Relaxed structures: V3Sn

In V3Sn, every Sn atom was replaced by Si, Ge or Au. Each began in the structure of V3Sn, and the atoms and the lattice relaxed within its symmetry.

V3Ge (Pm-3n), held on the lattice of V3Sn, relaxed in PBEsol (VASP):
{"group": "Pm-3n", "cell": {"a": 4.901}, "sites": [["Ge", "2a", 0, 0, 0], ["V", "6c", 0, 0.5, 0.25]]}

V3Ge (Pm-3n), held on the lattice of V3Sn, relaxed in LDA (ABINIT):
{"group": "Pm-3n", "cell": {"a": 4.854}, "sites": [["Ge", "2a", 0, 0, 0], ["V", "6c", 0, 0.5, 0.25]]}
